Relaxed structures: Ca3Au2Zn2Sb4

One point defect at a time was put into Ca3Au2Zn2Sb4: Ca vacancy (12-fold site); Sb-on-Zn antisite. The perfect cell has 44 atoms. Its lattice was held, and the atoms relaxed.

Ca3Au2Zn2Sb4 (P-3m1), relaxed in r2SCAN+D3(BJ):
{"group": "P-3m1", "cell": {"a": 4.564, "c": 15.324}, "sites": [["Au", "2d", "1/3", "2/3", 0.8521], ["Ca", "1a", 0, 0, 0], ["Ca", "2c", 0, 0, 0.2659], ["Sb", "2d", "1/3", "2/3", 0.1267], ["Sb", "2d", "1/3", "2/3", 0.6127], ["Zn", "2d", "1/3", "2/3", 0.4332]]}

A neutral Ca vacancy (12-fold site) in Ca3Au2Zn2Sb4 (P-3m1), 44-atom cell, relaxed in r2SCAN:
{"group": "P-3m1", "cell": {"a": 9.173, "c": 15.548}, "sites": [["Au", "2d", "1/3", "2/3", 0.1577], ["Au", "6i", 0.1661, 0.3322, 0.8539], ["Ca", "2c", 0, 0, 0.2617], ["Ca", "3e", 0, 0.5, 0], ["Ca", "6i", 0.0001, 0.5, 0.7324], ["Sb", "2d", "1/3", "2/3", 0.3907], ["Sb", "2d", "1/3", "2/3", 0.8693], ["Sb", "6i", 0.166, 0.3319, 0.6121], ["Sb", "6i", 0.1671, 0.3342, 0.1256], ["Zn", "2d", "1/3", "2/3", 0.5674], ["Zn", "6i", 0.1664, 0.3328, 0.435]]}

A neutral Ca vacancy (12-fold site) in Ca3Au2Zn2Sb4 (P-3m1), 44-atom cell, relaxed in PBEsol:
{"group": "P-3m1", "cell": {"a": 9.126, "c": 15.158}, "sites": [["Au", "2d", "1/3", "2/3", 0.16], ["Au", "6i", 0.1662, 0.3325, 0.8499], ["Ca", "2c", 0, 0, 0.2605], ["Ca", "3e", 0, 0.5, 0], ["Ca", "6i", 0.0004, 0.5002, 0.7342], ["Sb", "2d", "1/3", "2/3", 0.3887], ["Sb", "2d", "1/3", "2/3", 0.872], ["Sb", "6i", 0.1661, 0.3321, 0.6135], ["Sb", "6i", 0.1667, 0.3335, 0.123], ["Zn", "2d", "1/3", "2/3", 0.5697], ["Zn", "6i", 0.1665, 0.333, 0.4323]]}

A neutral Ca vacancy (12-fold site) in Ca3Au2Zn2Sb4 (P-3m1), 44-atom cell, relaxed in r2SCAN+D3(BJ):
{"group": "P-3m1", "cell": {"a": 9.128, "c": 15.324}, "sites": [["Au", "2d", "1/3", "2/3", 0.1574], ["Au", "6i", 0.1661, 0.3321, 0.854], ["Ca", "2c", 0, 0, 0.261], ["Ca", "3e", 0, 0.5, 0], ["Ca", "6i", 0.0002, 0.5001, 0.7331], ["Sb", "2d", "1/3", "2/3", 0.3899], ["Sb", "2d", "1/3", "2/3", 0.87], ["Sb", "6i", 0.166, 0.3319, 0.6129], ["Sb", "6i", 0.1669, 0.3338, 0.124], ["Zn", "2d", "1/3", "2/3", 0.5684], ["Zn", "6i", 0.1664, 0.3328, 0.4339]]}

A neutral Sb-on-Zn antisite in Ca3Au2Zn2Sb4 (P-3m1), 44-atom cell, relaxed in r2SCAN:
{"group": "P3m1", "cell": {"a": 9.173, "c": 15.548}, "sites": [["Au", "1a", 0, 0, 0.1956], ["Au", "1b", "1/3", "2/3", 0.8121], ["Au", "3d", 0.3384, 0.1692, 0.8623], ["Au", "3d", 0.5039, 0.0078, 0.1397], ["Ca", "1c", "2/3", "1/3", 0.002], ["Ca", "1c", "2/3", "1/3", 0.2578], ["Ca", "1c", "2/3", "1/3", 0.7511], ["Ca", "3d", 0.1567, 0.3133, 0.7351], ["Ca", "3d", 0.1674, 0.3348, 0.001], ["Ca", "3d", 0.1754, 0.3508, 0.2644], ["Sb", "1a", 0, 0, 0.3799], ["Sb", "1a", 0, 0, 0.5868], ["Sb", "1a", 0, 0, 0.8729], ["Sb", "1b", "1/3", "2/3", 0.1288], ["Sb", "1b", "1/3", "2/3", 0.6163], ["Sb", "3d", 0.0124, 0.5062, 0.8749], ["Sb", "3d", 0.3201, 0.1601, 0.1247], ["Sb", "3d", 0.3685, 0.1843, 0.6117], ["Sb", "3d", 0.5013, 0.0026, 0.3851], ["Zn", "1b", "1/3", "2/3", 0.4277], ["Zn", "3d", 0.0129, 0.5064, 0.5588], ["Zn", "3d", 0.3309, 0.1655, 0.4319]]}

A neutral Sb-on-Zn antisite in Ca3Au2Zn2Sb4 (P-3m1), 44-atom cell, relaxed in PBEsol:
{"group": "P3m1", "cell": {"a": 9.126, "c": 15.158}, "sites": [["Au", "1a", 0, 0, 0.1863], ["Au", "1b", "1/3", "2/3", 0.813], ["Au", "3d", 0.3382, 0.1691, 0.8612], ["Au", "3d", 0.503, 0.006, 0.1434], ["Ca", "1c", "2/3", "1/3", 0.0017], ["Ca", "1c", "2/3", "1/3", 0.26], ["Ca", "1c", "2/3", "1/3", 0.7502], ["Ca", "3d", 0.1574, 0.3147, 0.7343], ["Ca", "3d", 0.1673, 0.3346, 0.0009], ["Ca", "3d", 0.1742, 0.3483, 0.2651], ["Sb", "1a", 0, 0, 0.3777], ["Sb", "1a", 0, 0, 0.582], ["Sb", "1a", 0, 0, 0.8721], ["Sb", "1b", "1/3", "2/3", 0.1273], ["Sb", "1b", "1/3", "2/3", 0.618], ["Sb", "3d", 0.0121, 0.506, 0.8766], ["Sb", "3d", 0.3229, 0.1615, 0.1238], ["Sb", "3d", 0.3664, 0.1832, 0.6125], ["Sb", "3d", 0.501, 0.002, 0.3849], ["Zn", "1b", "1/3", "2/3", 0.4262], ["Zn", "3d", 0.0131, 0.5066, 0.5618], ["Zn", "3d", 0.3314, 0.1657, 0.4306]]}

A neutral Sb-on-Zn antisite in Ca3Au2Zn2Sb4 (P-3m1), 44-atom cell, relaxed in r2SCAN+D3(BJ):
{"group": "P3m1", "cell": {"a": 9.128, "c": 15.324}, "sites": [["Au", "1a", 0, 0, 0.1937], ["Au", "1b", "1/3", "2/3", 0.84], ["Au", "3d", 0.3348, 0.1674, 0.8589], ["Au", "3d", 0.5037, 0.0073, 0.1392], ["Ca", "1c", "2/3", "1/3", 0.0035], ["Ca", "1c", "2/3", "1/3", 0.2578], ["Ca", "1c", "2/3", "1/3", 0.7485], ["Ca", "3d", 0.1629, 0.3258, 0.7349], ["Ca", "3d", 0.1667, 0.3334, 0.0003], ["Ca", "3d", 0.1752, 0.3504, 0.2645], ["Sb", "1a", 0, 0, 0.3806], ["Sb", "1a", 0, 0, 0.5876], ["Sb", "1a", 0, 0, 0.8705], ["Sb", "1b", "1/3", "2/3", 0.1277], ["Sb", "1b", "1/3", "2/3", 0.6127], ["Sb", "3d", 0.0044, 0.5022, 0.8754], ["Sb", "3d", 0.32, 0.16, 0.1237], ["Sb", "3d", 0.3668, 0.1834, 0.6127], ["Sb", "3d", 0.5018, 0.0035, 0.3834], ["Zn", "1b", "1/3", "2/3", 0.4294], ["Zn", "3d", 0.0098, 0.5049, 0.5585], ["Zn", "3d", 0.3319, 0.1659, 0.4311]]}
